Relaxed structures: SrFeAl2

In SrFeAl2, every Fe atom was replaced by Co, Pd or Pt. Each began in the structure of SrFeAl2, and the atoms and the lattice relaxed within its symmetry.

SrFeAl2 (P21/m), spin-polarized, relaxed in PBEsol:
{"group": "P2_1/m", "cell": {"a": 4.072, "b": 7.158, "c": 6.014, "beta": 109.7}, "sites": [["Al", "4f", 0.3169, 0.5628, 0.6383], ["Fe", "2e", 0.2243, 0.25, 0.4459], ["Sr", "2e", 0.0479, 0.75, 0.0962]]}

SrFeAl2 (P21/m), spin-polarized, relaxed in HSE06:
{"group": "P2_1/m", "cell": {"a": 4.181, "b": 7.343, "c": 6.324, "beta": 109.04}, "sites": [["Al", "4f", 0.3223, 0.5616, 0.6487], ["Fe", "2e", 0.2239, 0.25, 0.4428], ["Sr", "2e", 0.0569, 0.75, 0.1032]]}

SrCoAl2 (P21/m), relaxed in r2SCAN:
{"group": "P2_1/m", "cell": {"a": 4.099, "b": 7.12, "c": 6.051, "beta": 109.75}, "sites": [["Al", "4f", 0.311, 0.5643, 0.6222], ["Co", "2e", 0.2213, 0.25, 0.4423], ["Sr", "2e", 0.0448, 0.75, 0.0888]]}

SrCoAl2 (P21/m), relaxed in PBEsol:
{"group": "P2_1/m", "cell": {"a": 4.066, "b": 7.087, "c": 5.945, "beta": 109.97}, "sites": [["Al", "4f", 0.3152, 0.5625, 0.6306], ["Co", "2e", 0.2201, 0.25, 0.44], ["Sr", "2e", 0.0459, 0.75, 0.0913]]}

SrCoAl2 (P21/m), relaxed in HSE06:
{"group": "P2_1/m", "cell": {"a": 4.095, "b": 7.121, "c": 6.009, "beta": 109.84}, "sites": [["Al", "4f", 0.3099, 0.5647, 0.6201], ["Co", "2e", 0.22, 0.25, 0.4393], ["Sr", "2e", 0.0438, 0.75, 0.0867]]}

SrPdAl2 (started in P21/m), relaxed in PBEsol (doubtful: it relaxed to a cell whose proportions differ from the given one's by over 8%):
{"group": "Cmcm", "cell": {"a": 4.228, "b": 11.241, "c": 7.329}, "sites": [["Al", "8f", 0, 0.324, 0.5604], ["Pd", "4c", 0, 0.2217, 0.25], ["Sr", "4c", 0, 0.0487, 0.75]]}

SrPdAl2 (P21/m), relaxed in HSE06:
{"group": "P2_1/m", "cell": {"a": 4.256, "b": 7.409, "c": 6.096, "beta": 110.36}, "sites": [["Al", "4f", 0.3186, 0.5611, 0.6371], ["Pd", "2e", 0.2227, 0.25, 0.4452], ["Sr", "2e", 0.0459, 0.75, 0.0917]]}

SrPtAl2 (P21/m), relaxed in PBEsol:
{"group": "P2_1/m", "cell": {"a": 4.202, "b": 7.285, "c": 6.042, "beta": 110.35}, "sites": [["Al", "4f", 0.3245, 0.0595, 0.6491], ["Pt", "2e", 0.2203, 0.75, 0.4405], ["Sr", "2e", 0.0511, 0.25, 0.1015]]}

SrPtAl2 (P21/m), relaxed in HSE06:
{"group": "P2_1/m", "cell": {"a": 4.235, "b": 7.318, "c": 6.139, "beta": 110.12}, "sites": [["Al", "4f", 0.3191, 0.5608, 0.6383], ["Pt", "2e", 0.2193, 0.25, 0.4382], ["Sr", "2e", 0.049, 0.75, 0.0982]]}

SrPtAl2 (P21/m), held on the lattice of SrFeAl2, relaxed in r2SCAN:
{"group": "P2_1/m", "cell": {"a": 4.176, "b": 7.233, "c": 6.265, "beta": 109.44}, "sites": [["Al", "4f", 0.3198, 0.5598, 0.6397], ["Pt", "2e", 0.2186, 0.25, 0.4372], ["Sr", "2e", 0.0494, 0.75, 0.0989]]}

SrPtAl2 (P21/m), held on the lattice of SrFeAl2, relaxed in PBEsol:
{"group": "P2_1/m", "cell": {"a": 4.072, "b": 7.158, "c": 6.015, "beta": 109.7}, "sites": [["Al", "4f", 0.3284, 0.5573, 0.6569], ["Pt", "2e", 0.2197, 0.25, 0.4398], ["Sr", "2e", 0.0513, 0.75, 0.1025]]}
